Computed properties of InSbTe2 (Imma)

This crystal was built from InSbTe2 (R-3m) by rearranging the In and Sb atoms into a pattern of space group Imma.

Method
We optimised the atoms and lattice with plane-wave r2SCAN in VASP, keeping the symmetry. For comparison we relaxed it with PBEsol (VASP) and the machine-learned potential PET-OMAD-S.

Computing times, on virtual CPUs of a shared Intel Xeon server
Method | k-points | One run
r2SCAN (VASP) | 5×5×5 | 3.6 min on 16 CPUs
PBEsol (VASP) | 5×5×5 | 2.8 min on 6 CPUs
HSE06 (VASP) | 3×3×3 | 32 min on 16 CPUs
PET-OMAD-S | n/a | under 1 s on 1 CPU
One run is the wall time to compute the 16-atom cell from scratch, at fixed geometry with those k-points, plus any analysis of its bands, orbitals and charges, which differs between methods.

The density of states is a broadened average over interpolated bands, and can be 20% or more from the value at the Fermi level itself. A review of the runs doubts the density of states from r2SCAN (VASP) and PBEsol (VASP), as the average over energy may be far from the value at the Fermi level itself, and can even change the other way.

Structure
Orthorhombic, Imma (No. 74), with a = 8.881 Å, b = 12.647 Å, c = 8.910 Å
In 4d (1/4, 1/4, 3/4), 4a (0, 0, 0)
Sb 4b (0, 0, 1/2), 4c (1/4, 1/4, 1/4)
Te 8g (1/4, 0.0014, 1/4), 4e (0, 1/4, 0.496), 4e (0, 1/4, 0.006)

Properties
Method | Formation energy (eV/atom) | Volume per atom (Å³) | Bulk modulus (GPa) | Density of states within 0.4 eV of E_F (states/eV per atom)
r2SCAN | −0.191 | 31.27 | n/a | 0.36
PBEsol | −0.160 | 30.21 | n/a | 0.38
PET-OMAD-S | −0.169 | 30.05 | 45 | n/a

It has no band gap in r2SCAN, and the states at the Fermi level are mainly Sb p and Te p.

Stability
At 0 K, PET-OMAD-S finds no imaginary vibration at the zone centre. In r2SCAN another ordering, of space group R-3m, lies 11 meV/atom lower.